Relaxed structures: Ta2O5

A uniaxial stress strained Ta2O5 along [001]. Positive strain is tensile. The atoms and the rest of the lattice relaxed, so that the only stress is the imposed one.

Ta2O5 (Pmmn), -3% uniaxial strain along [001], relaxed in PBEsol (VASP):
{"group": "Cmmm", "cell": {"a": 3.864, "b": 13.018, "c": 3.751}, "sites": [["O", "2a", 0, 0, 0], ["O", "4i", 0, 0.3174, 0], ["O", "4j", 0, 0.1591, 0.5], ["Ta", "4i", 0, 0.1463, 0]]}

Ta2O5 (Pmmn), -1.5% uniaxial strain along [001], relaxed in PBEsol (VASP):
{"group": "Pmmn", "origin": 2, "cell": {"a": 3.853, "b": 13.018, "c": 3.809}, "sites": [["O", "2a", 0.25, 0.25, 0.9998], ["O", "4e", 0.25, 0.0975, 0.4999], ["O", "4e", 0.25, 0.5655, 0], ["Ta", "4e", 0.25, 0.1037, 0.9997]]}

Ta2O5 (Pmmn), +1.5% uniaxial strain along [001], relaxed in PBEsol (VASP):
{"group": "Pmmn", "origin": 2, "cell": {"a": 3.839, "b": 12.964, "c": 3.925}, "sites": [["O", "2a", 0.25, 0.25, 0.991], ["O", "4e", 0.25, 0.1012, 0.487], ["O", "4e", 0.25, 0.5647, 0.0043], ["Ta", "4e", 0.25, 0.1035, 0.9602]]}

Ta2O5 (Pmmn), +3% uniaxial strain along [001], relaxed in PBEsol (VASP):
{"group": "Pmmn", "origin": 2, "cell": {"a": 3.834, "b": 12.906, "c": 3.983}, "sites": [["O", "2a", 0.25, 0.25, 0.9868], ["O", "4e", 0.25, 0.1013, 0.483], ["O", "4e", 0.25, 0.5647, 0.0066], ["Ta", "4e", 0.25, 0.1032, 0.9435]]}

Ta2O5 (Pmmn), +3% uniaxial strain along [001], other dimensions held, relaxed in PBEsol (VASP):
{"group": "Pmmn", "origin": 2, "cell": {"a": 3.845, "b": 13.015, "c": 3.983}, "sites": [["O", "2a", 0.25, 0.25, 0.9888], ["O", "4e", 0.25, 0.1018, 0.4872], ["O", "4e", 0.25, 0.5643, 0.0053], ["Ta", "4e", 0.25, 0.1036, 0.9493]]}
